Relaxed structures: Sb2SSeTe

Sheets with different numbers of (0001) layers were taken from layered Sb2SSeTe, stacked as in the bulk. Each sheet stands free in vacuum, and its atoms and in-plane lattice relaxed.

A sheet of Sb2SSeTe (R3m), 1 layer, relaxed in PBE+D3(BJ) (VASP):
5
Lattice="4.0388 0 0 -2.0194 3.4977 0 0 0 20.0152" pbc="T T F"
S 2.019 1.166 6.478
Sb 0 2.332 7.815
Te 0 0 9.9
Sb 2.019 1.166 11.987
Se 0 2.332 13.541

A sheet of Sb2SSeTe (R3m), 2 layers, relaxed in PBE+D3(BJ) (VASP):
10
Lattice="4.0494 0 0 -2.0247 3.5068 0 0 0 29.4351" pbc="T T F"
S 2.025 1.169 6.463
Sb 0 2.338 7.79
Te 0 0 9.874
Sb 2.025 1.169 11.951
Se 0 2.338 13.503
S 0 0 15.933
Sb 2.025 1.169 17.276
Te 0 2.338 19.346
Sb 0 0 21.432
Se 2.025 1.169 22.975
